Tetragonal LaCu2SnSb from first principles

The starting structure is a calculated one from the Open Quantum Materials Database.

Structure relaxed by r2SCAN in our DFT code. Relaxed separately: PBEsol (our DFT code) and the machine-learned potential MACE-MPA-0.

Computing times, on virtual CPUs of a shared AMD EPYC server
Method | k-points | One run
r2SCAN (our DFT code) | 7×7×3 | 56 s on 1 CPU
r2SCAN (VASP) | 7×7×3 | not given
PBEsol (our DFT code) | 7×7×3 | 34 s on 1 CPU
r2SCAN+SOC (our DFT code) | 7×7×3 | 54 s on 2 CPUs
HSE06 (our DFT code) | 7×7×3 | 47 s on 6 CPUs
MACE-MPA-0 | n/a | under 1 s on 1 CPU
One run is the wall time to compute the 10-atom cell from scratch, at fixed geometry with those k-points, plus any analysis of its bands, orbitals and charges, which differs between methods.

The density of states is a broadened average over interpolated bands, and can be 20% or more from the value at the Fermi level itself.

Tetragonal, P4/nmm (No. 129, origin choice 1), with a = 4.476 Å, c = 10.750 Å
Cu 2a (0, 0, 0), 2c (0, 1/2, 0.3669)
Sn 2b (0, 0, 1/2)
Sb 2c (0, 1/2, 0.1316)
La 2c (1/2, 0, 0.2448)

At 0 K, PBEsol finds it unstable, with imaginary vibration at the zone centre (down to 31i cm⁻¹).

Property | r2SCAN | PBEsol | MACE-MPA-0
Formation energy (eV/atom) | −0.597 | −0.563 | −0.540
Volume per atom (Å³) | 21.53 | 20.84 | 21.88
Density of states at E_F (states/eV per atom) | 0.12 | 0.15 | n/a
Highest phonon at Γ (cm⁻¹) | n/a | 225 | 208

It has no band gap in r2SCAN. It has none in HSE06 either.